Relaxed structures: Na9CdAg17

A second Cd atom was put on Ag sites at different distances from the first, in Cd-doped NaAg2. All runs used one cell of 27 atoms, in which the atoms and the lattice relaxed.

Na9CdAg17 (P-62m), relaxed in PBEsol:
{"group": "P-62m", "cell": {"a": 8.423, "c": 8.439}, "sites": [["Ag", "2d", "1/3", "2/3", 0.5], ["Ag", "2e", 0, 0, 0.1646], ["Ag", "3g", 0, 0.6667, 0.5], ["Ag", "4h", "1/3", "2/3", 0.1662], ["Ag", "6i", 0, 0.6675, 0.1664], ["Cd", "1b", 0, 0, 0.5], ["Na", "3f", 0, 0.3339, 0], ["Na", "6i", 0, 0.3387, 0.3321]]}

Na9Cd2Ag16 (Cmmm), close pair, relaxed in PBEsol:
{"group": "Cmmm", "cell": {"a": 8.459, "b": 14.639, "c": 8.439}, "sites": [["Ag", "8o", 0.1661, 0.5, 0.336], ["Ag", "8p", 0.1665, 0.167, 0], ["Ag", "16r", 0.1671, 0.1663, 0.3342], ["Cd", "4g", 0.1702, 0.5, 0], ["Na", "2d", 0, 0, 0.5], ["Na", "4j", 0, 0.3327, 0.5], ["Na", "4k", 0, 0, 0.1702], ["Na", "8n", 0, 0.3287, 0.1695]]}

Na9Cd2Ag16 (C2/m), middle pair, relaxed in PBEsol:
{"group": "C2/m", "cell": {"a": 8.461, "b": 14.64, "c": 8.434, "beta": 90.02}, "sites": [["Ag", "4i", 0.1657, 0.5, 0.5067], ["Ag", "4i", 0.1667, 0.5, 0.8358], ["Ag", "8j", 0.1668, 0.1666, 0.8351], ["Ag", "8j", 0.1669, 0.1663, 0.1693], ["Ag", "8j", 0.1671, 0.1662, 0.5026], ["Cd", "4i", 0.166, 0.5, 0.1719], ["Na", "2a", 0, 0, 0], ["Na", "4g", 0, 0.3283, 0], ["Na", "4i", 0.005, 0, 0.3348], ["Na", "8j", 0.0026, 0.3301, 0.6652]]}

Na9Cd2Ag16 (P-62m), far pair, relaxed in PBEsol:
{"group": "P-62m", "cell": {"a": 8.45, "c": 8.444}, "sites": [["Ag", "1b", 0, 0, 0.5], ["Ag", "2e", 0, 0, 0.1653], ["Ag", "3g", 0, 0.6668, 0.5], ["Ag", "4h", "1/3", "2/3", 0.1639], ["Ag", "6i", 0, 0.6658, 0.1659], ["Cd", "2d", "1/3", "2/3", 0.5], ["Na", "3f", 0, 0.333, 0], ["Na", "6i", 0, 0.3277, 0.3302]]}
